Relaxed structures: MgVGe

One point defect at a time was put into MgVGe: V vacancy; Ge interstitial. The perfect cell has 24 atoms. Its lattice was held, and the atoms relaxed.

MgVGe (P4/nmm), relaxed in r2SCAN+D3(BJ):
{"group": "P4/nmm", "origin": 2, "cell": {"a": 3.8, "c": 6.76}, "sites": [["Ge", "2c", 0.25, 0.25, 0.7459], ["Mg", "2c", 0.25, 0.25, 0.3414], ["V", "2a", 0.25, 0.75, 0]]}

A neutral V vacancy in MgVGe (P4/nmm), 24-atom cell, relaxed in r2SCAN:
{"group": "I-4m2", "cell": {"a": 7.654, "c": 13.609}, "sites": [["Ge", "8i", 0, 0.2493, 0.1163], ["Ge", "8i", 0, 0.2501, 0.6305], ["Mg", "8i", 0, 0.243, 0.8326], ["Mg", "8i", 0, 0.2516, 0.3268], ["V", "2b", 0, 0, 0.5], ["V", "4f", 0, 0.5, 0.5035], ["V", "8g", 0.2393, 0.2393, 0.5]]}

A neutral V vacancy in MgVGe (P4/nmm), 24-atom cell, relaxed in PBEsol:
{"group": "I-4m2", "cell": {"a": 7.61, "c": 13.573}, "sites": [["Ge", "8i", 0, 0.2479, 0.1145], ["Ge", "8i", 0, 0.2495, 0.6306], ["Mg", "8i", 0, 0.2437, 0.8325], ["Mg", "8i", 0, 0.2527, 0.3261], ["V", "2b", 0, 0, 0.5], ["V", "4f", 0, 0.5, 0.5044], ["V", "8g", 0.2384, 0.2384, 0.5]]}

A neutral V vacancy in MgVGe (P4/nmm), 24-atom cell, relaxed in r2SCAN+D3(BJ):
{"group": "I-4m2", "cell": {"a": 7.599, "c": 13.52}, "sites": [["Ge", "8i", 0, 0.2489, 0.6177], ["Ge", "8i", 0, 0.2503, 0.1309], ["Mg", "8i", 0, 0.2435, 0.3321], ["Mg", "8i", 0, 0.2513, 0.8264], ["V", "2a", 0, 0, 0], ["V", "4f", 0, 0.5, 0.0033], ["V", "8g", 0.2404, 0.2404, 0]]}

A neutral Ge interstitial in MgVGe (P4/nmm), 24-atom cell, relaxed in r2SCAN:
25
Lattice="0 7.6544 0 -7.6544 0 0 3.8272 3.8272 6.8043" pbc="T T T"
V -5.567 1.914 0.033
V -7.565 3.886 0.024
V -7.565 7.596 0.024
V -3.789 0.033 0.051
V -1.952 1.914 0.122
V -3.789 3.795 0.051
V -1.818 5.741 0.057
Ge 0.107 1.914 1.529
Ge -3.877 5.741 1.755
Ge 0.148 5.741 1.751
Ge -3.756 1.914 1.879
Mg -1.902 4.144 2.241
Mg -1.902 7.337 2.241
Mg -5.695 3.815 2.374
Mg -5.695 7.666 2.374
Mg -1.535 9.568 3.508
Mg -3.792 5.741 4.501
Mg 0.077 5.741 4.494
Mg -4.001 9.568 4.599
Ge 0.417 9.568 4.97
Ge -1.893 3.912 5.073
Ge 2.001 3.923 5.128
Ge -1.893 7.57 5.073
Ge 2.001 7.558 5.128
V -1.832 9.568 6.734

A neutral Ge interstitial in MgVGe (P4/nmm), 24-atom cell, relaxed in PBEsol:
25
Lattice="0 7.6104 0 -7.6104 0 0 3.8052 3.8052 6.7865" pbc="T T T"
V -5.561 1.903 0.039
V -7.52 3.83 0.018
V -1.809 5.708 0.05
V -7.52 7.586 0.018
V -3.769 0.047 0.051
V -1.909 1.903 0.128
V -3.769 3.758 0.051
Ge 0.113 1.903 1.578
Ge -3.853 5.708 1.723
Ge 0.166 5.708 1.708
Ge -3.736 1.903 1.863
Mg -1.873 4.122 2.23
Mg -1.873 7.294 2.23
Mg -5.662 3.791 2.381
Mg -5.662 7.624 2.381
Mg -1.559 9.513 3.499
Mg -3.768 5.708 4.469
Mg 0.076 5.708 4.465
Mg -3.991 9.513 4.592
Ge 0.386 9.513 4.974
Ge -1.875 3.895 5.067
Ge 1.983 3.909 5.129
Ge -1.875 7.52 5.067
Ge 1.983 7.507 5.129
V -1.81 9.513 6.705

A neutral Ge interstitial in MgVGe (P4/nmm), 24-atom cell, relaxed in r2SCAN+D3(BJ):
25
Lattice="0 7.5991 0 -7.5991 0 0 3.7995 3.7995 6.76" pbc="T T T"
V -3.762 0.038 0.047
V -5.54 1.9 0.038
V -7.507 3.846 0.028
V -3.762 3.762 0.047
V -7.507 7.553 0.028
V -1.923 1.9 0.131
V -1.805 5.699 0.053
Ge 0.113 1.9 1.564
Ge -3.847 5.699 1.742
Ge 0.154 5.699 1.74
Ge -3.733 1.9 1.873
Mg -1.881 4.115 2.228
Mg -1.881 7.284 2.228
Mg -5.648 3.794 2.364
Mg -5.648 7.605 2.364
Mg -1.556 9.499 3.488
Mg -3.767 5.699 4.462
Mg 0.078 5.699 4.457
Mg -3.981 9.499 4.571
Ge 0.411 9.499 4.92
Ge -1.879 3.891 5.029
Ge -1.879 7.507 5.029
Ge 1.986 3.9 5.089
Ge 1.986 7.499 5.089
V -1.816 9.499 6.681
